Relaxed structures: Mn2Fe2Ni

A uniaxial stress strained Mn2Fe2Ni along [001]. Positive strain is tensile. The atoms and the rest of the lattice relaxed, so that the only stress is the imposed one.

Mn2Fe2Ni (I4mm), spin-polarized, relaxed in r2SCAN:
{"group": "I4mm", "cell": {"a": 2.672, "c": 18.194}, "sites": [["Fe", "2a", 0, 0, 0.1952], ["Fe", "2a", 0, 0, 0.7901], ["Mn", "2a", 0, 0, 0.0142], ["Mn", "2a", 0, 0, 0.3911], ["Ni", "2a", 0, 0, 0.6094]]}

Mn2Fe2Ni (I4mm), spin-polarized, relaxed in PBEsol (doubtful):
{"group": "I4mm", "cell": {"a": 2.442, "c": 17.754}, "sites": [["Fe", "2a", 0, 0, 0.1992], ["Fe", "2a", 0, 0, 0.8044], ["Mn", "2a", 0, 0, 0.3997], ["Mn", "2a", 0, 0, 0.9982], ["Ni", "2a", 0, 0, 0.5984]]}

Mn2Fe2Ni (I4mm), -0.5% uniaxial strain along [001], spin-polarized, relaxed in r2SCAN:
{"group": "I4mm", "cell": {"a": 2.673, "c": 18.177}, "sites": [["Fe", "2a", 0, 0, 0.1952], ["Fe", "2a", 0, 0, 0.7901], ["Mn", "2a", 0, 0, 0.0142], ["Mn", "2a", 0, 0, 0.391], ["Ni", "2a", 0, 0, 0.6094]]}

Mn2Fe2Ni (I4mm), -0.5% uniaxial strain along [001], spin-polarized, relaxed in PBEsol (doubtful):
{"group": "I4mm", "cell": {"a": 2.446, "c": 17.666}, "sites": [["Fe", "2a", 0, 0, 0.1992], ["Fe", "2a", 0, 0, 0.8044], ["Mn", "2a", 0, 0, 0.3997], ["Mn", "2a", 0, 0, 0.9981], ["Ni", "2a", 0, 0, 0.5985]]}

Mn2Fe2Ni (I4mm), -0.5% uniaxial strain along [001], spin-polarized, relaxed in HSE06:
{"group": "I4mm", "cell": {"a": 2.775, "c": 18.317}, "sites": [["Fe", "2a", 0, 0, 0.1931], ["Fe", "2a", 0, 0, 0.7867], ["Mn", "2a", 0, 0, 0.0195], ["Mn", "2a", 0, 0, 0.3886], ["Ni", "2a", 0, 0, 0.6121]]}

Mn2Fe2Ni (I4mm), +0.5% uniaxial strain along [001], spin-polarized, relaxed in r2SCAN:
{"group": "I4mm", "cell": {"a": 2.661, "c": 18.359}, "sites": [["Fe", "2a", 0, 0, 0.1951], ["Fe", "2a", 0, 0, 0.7903], ["Mn", "2a", 0, 0, 0.0143], ["Mn", "2a", 0, 0, 0.3914], ["Ni", "2a", 0, 0, 0.609]]}

Mn2Fe2Ni (I4mm), +0.5% uniaxial strain along [001], spin-polarized, relaxed in PBEsol (doubtful):
{"group": "I4mm", "cell": {"a": 2.438, "c": 17.844}, "sites": [["Fe", "2a", 0, 0, 0.1992], ["Fe", "2a", 0, 0, 0.8044], ["Mn", "2a", 0, 0, 0.3998], ["Mn", "2a", 0, 0, 0.9982], ["Ni", "2a", 0, 0, 0.5984]]}

Mn2Fe2Ni (I4mm), +0.5% uniaxial strain along [001], spin-polarized, relaxed in HSE06:
{"group": "I4mm", "cell": {"a": 2.767, "c": 18.501}, "sites": [["Fe", "2a", 0, 0, 0.1929], ["Fe", "2a", 0, 0, 0.7866], ["Mn", "2a", 0, 0, 0.0197], ["Mn", "2a", 0, 0, 0.3887], ["Ni", "2a", 0, 0, 0.6121]]}

Mn2Fe2Ni (I4mm), +1% uniaxial strain along [001], spin-polarized, relaxed in r2SCAN:
{"group": "I4mm", "cell": {"a": 2.655, "c": 18.451}, "sites": [["Fe", "2a", 0, 0, 0.195], ["Fe", "2a", 0, 0, 0.7904], ["Mn", "2a", 0, 0, 0.0143], ["Mn", "2a", 0, 0, 0.3915], ["Ni", "2a", 0, 0, 0.6088]]}

Mn2Fe2Ni (I4mm), +1% uniaxial strain along [001], spin-polarized, relaxed in PBEsol (doubtful):
{"group": "I4mm", "cell": {"a": 2.434, "c": 17.933}, "sites": [["Fe", "2a", 0, 0, 0.1991], ["Fe", "2a", 0, 0, 0.8044], ["Mn", "2a", 0, 0, 0.3999], ["Mn", "2a", 0, 0, 0.9982], ["Ni", "2a", 0, 0, 0.5983]]}

Mn2Fe2Ni (I4mm), +1% uniaxial strain along [001], spin-polarized, relaxed in HSE06:
{"group": "I4mm", "cell": {"a": 2.762, "c": 18.593}, "sites": [["Fe", "2a", 0, 0, 0.1928], ["Fe", "2a", 0, 0, 0.7866], ["Mn", "2a", 0, 0, 0.0198], ["Mn", "2a", 0, 0, 0.3888], ["Ni", "2a", 0, 0, 0.612]]}

Mn2Fe2Ni (I4mm), +1% uniaxial strain along [001], other dimensions held, spin-polarized, relaxed in r2SCAN:
{"group": "I4mm", "cell": {"a": 2.608, "c": 18.451}, "sites": [["Fe", "2a", 0, 0, 0.195], ["Fe", "2a", 0, 0, 0.7915], ["Mn", "2a", 0, 0, 0.0131], ["Mn", "2a", 0, 0, 0.393], ["Ni", "2a", 0, 0, 0.6074]]}

Mn2Fe2Ni (I4mm), +1% uniaxial strain along [001], other dimensions held, spin-polarized, relaxed in PBEsol (doubtful):
{"group": "I4mm", "cell": {"a": 2.442, "c": 17.933}, "sites": [["Fe", "2a", 0, 0, 0.199], ["Fe", "2a", 0, 0, 0.8044], ["Mn", "2a", 0, 0, 0.4], ["Mn", "2a", 0, 0, 0.9982], ["Ni", "2a", 0, 0, 0.5983]]}

Mn2Fe2Ni (I4mm), +1% uniaxial strain along [001], other dimensions held, spin-polarized, relaxed in HSE06:
{"group": "I4mm", "cell": {"a": 2.769, "c": 18.593}, "sites": [["Fe", "2a", 0, 0, 0.1929], ["Fe", "2a", 0, 0, 0.7864], ["Mn", "2a", 0, 0, 0.02], ["Mn", "2a", 0, 0, 0.3885], ["Ni", "2a", 0, 0, 0.6123]]}
